Relaxed structures: NiCu2Sn2

In NiCu2Sn2, every Cu atom was replaced by Co, Ag or Au. Each began in the structure of NiCu2Sn2, and the atoms and the lattice relaxed within its symmetry.

NiCu2Sn2 (P-6m2), relaxed in r2SCAN-L (VASP):
{"group": "P-6m2", "cell": {"a": 4.317, "c": 5.127}, "sites": [["Cu", "2i", "2/3", "1/3", 0.2468], ["Ni", "1b", 0, 0, 0.5], ["Sn", "1a", 0, 0, 0], ["Sn", "1d", "1/3", "2/3", 0.5]]}

NiCu2Sn2 (P-6m2), relaxed in HSE12 (our DFT code):
{"group": "P-6m2", "cell": {"a": 4.3, "c": 5.079}, "sites": [["Cu", "2i", "2/3", "1/3", 0.2482], ["Ni", "1b", 0, 0, 0.5], ["Sn", "1a", 0, 0, 0], ["Sn", "1d", "1/3", "2/3", 0.5]]}

NiCo2Sn2 (P-6m2), spin-polarized, not the ground state, relaxed in PBEsol (our DFT code):
{"group": "P-6m2", "cell": {"a": 4.166, "c": 5.002}, "sites": [["Co", "2i", "2/3", "1/3", 0.2433], ["Ni", "1b", 0, 0, 0.5], ["Sn", "1a", 0, 0, 0], ["Sn", "1d", "1/3", "2/3", 0.5]]}

NiCo2Sn2 (P-6m2), spin-polarized, not the ground state, relaxed in HSE06 (our DFT code) (doubtful):
{"group": "P-6m2", "cell": {"a": 4.309, "c": 5.143}, "sites": [["Co", "2i", "2/3", "1/3", 0.2505], ["Ni", "1b", 0, 0, 0.5], ["Sn", "1a", 0, 0, 0], ["Sn", "1d", "1/3", "2/3", 0.5]]}

NiCo2Sn2 (P-6m2), spin-polarized, not the ground state, relaxed in HSE12 (our DFT code) (doubtful):
{"group": "P-6m2", "cell": {"a": 4.318, "c": 5.154}, "sites": [["Co", "2i", "2/3", "1/3", 0.2498], ["Ni", "1b", 0, 0, 0.5], ["Sn", "1a", 0, 0, 0], ["Sn", "1d", "1/3", "2/3", 0.5]]}

NiAg2Sn2 (P-6m2), relaxed in PBEsol (our DFT code):
{"group": "P-6m2", "cell": {"a": 4.444, "c": 5.441}, "sites": [["Ag", "2i", "2/3", "1/3", 0.2479], ["Ni", "1b", 0, 0, 0.5], ["Sn", "1a", 0, 0, 0], ["Sn", "1d", "1/3", "2/3", 0.5]]}

NiAg2Sn2 (P-6m2), relaxed in r2SCAN-L (VASP):
{"group": "P-6m2", "cell": {"a": 4.511, "c": 5.531}, "sites": [["Ag", "2i", "2/3", "1/3", 0.2473], ["Ni", "1b", 0, 0, 0.5], ["Sn", "1a", 0, 0, 0], ["Sn", "1d", "1/3", "2/3", 0.5]]}

NiAg2Sn2 (P-6m2), relaxed in HSE06 (our DFT code):
{"group": "P-6m2", "cell": {"a": 4.487, "c": 5.473}, "sites": [["Ag", "2i", "2/3", "1/3", 0.2477], ["Ni", "1b", 0, 0, 0.5], ["Sn", "1a", 0, 0, 0], ["Sn", "1d", "1/3", "2/3", 0.5]]}

NiAg2Sn2 (P-6m2), relaxed in HSE12 (our DFT code):
{"group": "P-6m2", "cell": {"a": 4.479, "c": 5.455}, "sites": [["Ag", "2i", "2/3", "1/3", 0.2478], ["Ni", "1b", 0, 0, 0.5], ["Sn", "1a", 0, 0, 0], ["Sn", "1d", "1/3", "2/3", 0.5]]}

NiAu2Sn2 (P-6m2), relaxed in PBEsol (our DFT code):
{"group": "P-6m2", "cell": {"a": 4.457, "c": 5.471}, "sites": [["Au", "2i", "2/3", "1/3", 0.2478], ["Ni", "1b", 0, 0, 0.5], ["Sn", "1a", 0, 0, 0], ["Sn", "1d", "1/3", "2/3", 0.5]]}

NiAu2Sn2 (P-6m2), relaxed in r2SCAN-L (VASP):
{"group": "P-6m2", "cell": {"a": 4.516, "c": 5.569}, "sites": [["Au", "2i", "2/3", "1/3", 0.2469], ["Ni", "1b", 0, 0, 0.5], ["Sn", "1a", 0, 0, 0], ["Sn", "1d", "1/3", "2/3", 0.5]]}

NiAu2Sn2 (P-6m2), relaxed in HSE06 (our DFT code):
{"group": "P-6m2", "cell": {"a": 4.477, "c": 5.491}, "sites": [["Au", "2i", "2/3", "1/3", 0.2475], ["Ni", "1b", 0, 0, 0.5], ["Sn", "1a", 0, 0, 0], ["Sn", "1d", "1/3", "2/3", 0.5]]}

NiAu2Sn2 (P-6m2), relaxed in HSE12 (our DFT code):
{"group": "P-6m2", "cell": {"a": 4.467, "c": 5.478}, "sites": [["Au", "2i", "2/3", "1/3", 0.2474], ["Ni", "1b", 0, 0, 0.5], ["Sn", "1a", 0, 0, 0], ["Sn", "1d", "1/3", "2/3", 0.5]]}

NiAg2Sn2 (P-6m2), held on the lattice of NiCu2Sn2, relaxed in r2SCAN (our DFT code):
{"group": "P-6m2", "cell": {"a": 4.288, "c": 5.091}, "sites": [["Ag", "2i", "2/3", "1/3", 0.2476], ["Ni", "1b", 0, 0, 0.5], ["Sn", "1a", 0, 0, 0], ["Sn", "1d", "1/3", "2/3", 0.5]]}

NiAg2Sn2 (P-6m2), held on the lattice of NiCu2Sn2, relaxed in PBEsol (our DFT code):
{"group": "P-6m2", "cell": {"a": 4.271, "c": 5.064}, "sites": [["Ag", "2i", "2/3", "1/3", 0.2479], ["Ni", "1b", 0, 0, 0.5], ["Sn", "1a", 0, 0, 0], ["Sn", "1d", "1/3", "2/3", 0.5]]}

NiAg2Sn2 (P-6m2), held on the lattice of NiCu2Sn2, relaxed in r2SCAN-L (VASP):
{"group": "P-6m2", "cell": {"a": 4.317, "c": 5.127}, "sites": [["Ag", "2i", "2/3", "1/3", 0.2475], ["Ni", "1b", 0, 0, 0.5], ["Sn", "1a", 0, 0, 0], ["Sn", "1d", "1/3", "2/3", 0.5]]}

NiAg2Sn2 (P-6m2), held on the lattice of NiCu2Sn2, relaxed in HSE06 (our DFT code):
{"group": "P-6m2", "cell": {"a": 4.307, "c": 5.091}, "sites": [["Ag", "2i", "2/3", "1/3", 0.248], ["Ni", "1b", 0, 0, 0.5], ["Sn", "1a", 0, 0, 0], ["Sn", "1d", "1/3", "2/3", 0.5]]}

NiAg2Sn2 (P-6m2), held on the lattice of NiCu2Sn2, relaxed in HSE12 (our DFT code):
{"group": "P-6m2", "cell": {"a": 4.3, "c": 5.079}, "sites": [["Ag", "2i", "2/3", "1/3", 0.248], ["Ni", "1b", 0, 0, 0.5], ["Sn", "1a", 0, 0, 0], ["Sn", "1d", "1/3", "2/3", 0.5]]}
